Relaxed structures: V2CoNiSi2

One point defect at a time was put into V2CoNiSi2: Co-on-Si antisite; Co-on-V antisite; Co vacancy. The perfect cell has 24 atoms. Its lattice was held, and the atoms relaxed.

V2CoNiSi2 (P-4m2), spin-polarized, relaxed in PBEsol (VASP):
{"group": "P-4m2", "cell": {"a": 3.808, "c": 5.388}, "sites": [["Co", "1a", 0, 0, 0], ["Ni", "1c", 0.5, 0.5, 0.5], ["Si", "2g", 0, 0.5, 0.7477], ["V", "2g", 0, 0.5, 0.2414]]}

A neutral Co-on-Si antisite in V2CoNiSi2 (P-4m2), 24-atom cell, spin-polarized, relaxed in PBEsol (VASP):
24
Lattice="0 7.6169 0 -7.6169 0 0 3.8084 3.8084 5.3879" pbc="T T T"
Co -3.808 0.082 0.045
Co -3.808 3.726 0.045
Co 0 3.835 0.012
Co 0 7.59 0.012
V -3.808 5.713 1.232
V -3.808 1.904 1.306
V 0 5.713 1.305
V 0 1.904 1.354
Si -5.716 3.808 1.357
Si -1.901 3.808 1.357
Si -5.716 7.617 1.357
Si -1.901 7.617 1.357
Ni -5.661 1.904 2.641
Ni -1.956 1.904 2.641
Ni -1.898 5.713 2.686
Ni 1.898 5.713 2.686
Si -3.808 5.713 4.04
Si 0 5.713 4.026
Si -3.808 9.521 4.025
Co 0 9.521 4.04
V -1.86 3.756 4.089
V 1.86 3.756 4.089
V -1.86 7.669 4.089
V 1.86 7.669 4.089

A neutral Co-on-V antisite in V2CoNiSi2 (P-4m2), 24-atom cell, spin-polarized, relaxed in PBEsol (VASP) (doubtful: the result may have an error that comes from the set-up or the analysis):
24
Lattice="0 7.6169 0 -7.6169 0 0 3.8084 3.8084 5.3879" pbc="T T T"
Co -3.808 3.819 0.008
Co -3.808 7.607 0.008
V -3.808 1.904 1.314
Co 0 1.904 1.318
V -3.808 5.713 1.308
V 0 5.713 1.307
Si -5.755 3.763 1.351
Si -1.861 3.763 1.351
Si -5.755 7.662 1.351
Si -1.861 7.662 1.351
Ni -5.698 5.713 2.685
Ni -1.918 5.713 2.685
Ni -5.653 9.521 2.738
Ni -1.964 9.521 2.738
Si 0 5.713 4.033
Si -3.808 9.521 4.033
Si 0 9.521 3.981
V -1.909 3.807 4.078
V 1.909 3.807 4.078
Si -3.808 5.713 4.1
V -1.909 7.619 4.078
V 1.909 7.619 4.078
Co -3.808 7.685 5.34
Co -3.808 11.358 5.34

A neutral Co vacancy in V2CoNiSi2 (P-4m2), 24-atom cell, spin-polarized, relaxed in PBEsol (VASP):
{"group": "I-4m2", "cell": {"a": 7.617, "c": 10.776}, "sites": [["Co", "2a", 0, 0, 0], ["Co", "4f", 0, 0.5, 0.0025], ["Ni", "8h", 0.2492, 0.2508, 0.25], ["Si", "8i", 0, 0.2512, 0.3727], ["Si", "8i", 0, 0.2573, 0.871], ["V", "8i", 0, 0.2204, 0.6052], ["V", "8i", 0, 0.2469, 0.1199]]}
